Relaxed structures: MnPdNi4

One point defect at a time was put into MnPdNi4: Pd vacancy; Ni-on-Pd antisite; N interstitial. The perfect cell has 24 atoms. Its lattice was held, and the atoms relaxed.

MnPdNi4 (F-43m), spin-polarized, relaxed in r2SCAN (doubtful):
{"group": "F-43m", "cell": {"a": 6.612}, "sites": [["Mn", "4a", 0, 0, 0], ["Ni", "16e", 0.1246, 0.1246, 0.3754], ["Pd", "4d", 0.25, 0.25, 0.75]]}

A neutral Pd vacancy in MnPdNi4 (F-43m), 24-atom cell, spin-polarized, relaxed in PBEsol:
{"group": "P-43m", "cell": {"a": 6.549}, "sites": [["Mn", "4e", 0.2522, 0.2522, 0.7478], ["Ni", "4e", 0.1252, 0.1252, 0.1252], ["Ni", "12i", 0.1255, 0.3754, 0.3754], ["Pd", "3d", 0, 0, 0.5]]}

A neutral Pd vacancy in MnPdNi4 (F-43m), 24-atom cell, spin-polarized, relaxed in r2SCAN (doubtful):
{"group": "P-43m", "cell": {"a": 6.612}, "sites": [["Mn", "4e", 0.2542, 0.2542, 0.7458], ["Ni", "4e", 0.1251, 0.1251, 0.1251], ["Ni", "12i", 0.124, 0.3743, 0.3743], ["Pd", "3d", 0, 0, 0.5]]}

A neutral Ni-on-Pd antisite in MnPdNi4 (F-43m), 24-atom cell, spin-polarized, relaxed in PBEsol:
{"group": "P-43m", "cell": {"a": 6.549}, "sites": [["Mn", "4e", 0.2527, 0.2527, 0.7473], ["Ni", "1b", 0.5, 0.5, 0.5], ["Ni", "4e", 0.1255, 0.1255, 0.1255], ["Ni", "12i", 0.1282, 0.3765, 0.3765], ["Pd", "3d", 0, 0, 0.5]]}

A neutral Ni-on-Pd antisite in MnPdNi4 (F-43m), 24-atom cell, spin-polarized, relaxed in r2SCAN (doubtful):
{"group": "P-43m", "cell": {"a": 6.612}, "sites": [["Mn", "4e", 0.2523, 0.2523, 0.7477], ["Ni", "1b", 0.5, 0.5, 0.5], ["Ni", "4e", 0.1259, 0.1259, 0.1259], ["Ni", "12i", 0.129, 0.3764, 0.3764], ["Pd", "3d", 0, 0, 0.5]]}

A neutral N interstitial in MnPdNi4 (F-43m), 24-atom cell, spin-polarized, relaxed in PBEsol:
25
Lattice="0 0 6.5494 6.5494 0 0 0 6.5494 0" pbc="T T T"
Mn 6.311 0.186 0.186
Ni 2.382 0.793 0.793
Ni 0.756 2.442 0.828
Ni 5.705 4.116 0.793
Ni 4.055 5.742 0.828
Pd 1.611 4.887 1.634
Pd 4.829 1.669 1.669
Ni 0.756 0.828 2.442
Ni 2.428 2.423 2.423
Ni 4.074 4.07 2.423
Ni 5.67 5.742 2.442
Mn 6.508 3.232 3.232
Mn 3.265 6.539 3.232
Ni 2.468 4.03 4.03
Ni 0.825 5.672 3.97
Ni 5.705 0.793 4.116
Ni 4.074 2.423 4.07
Pd 1.611 1.634 4.887
Pd 4.863 4.887 4.887
Ni 4.055 0.828 5.742
Ni 5.67 2.442 5.742
Ni 0.825 3.97 5.672
N 0.766 5.731 5.731
Ni 2.527 5.672 5.672
Mn 3.265 3.232 6.539

A neutral N interstitial in MnPdNi4 (F-43m), 24-atom cell, spin-polarized, relaxed in r2SCAN:
{"group": "R3m", "cell": {"a": 9.35, "c": 11.452}, "sites": [["Mn", "3a", 0, 0, 0.029], ["Mn", "9b", 0.0028, 0.5014, 0.9958], ["N", "3a", 0, 0, 0.8708], ["Ni", "3a", 0, 0, 0.6142], ["Ni", "9b", 0.0045, 0.5022, 0.6235], ["Ni", "9b", 0.0868, 0.1736, 0.7784], ["Ni", "9b", 0.1672, 0.0836, 0.4535], ["Ni", "18c", 0.001, 0.249, 0.1261], ["Pd", "3a", 0, 0, 0.2552], ["Pd", "9b", 0.0025, 0.5012, 0.2479]]}
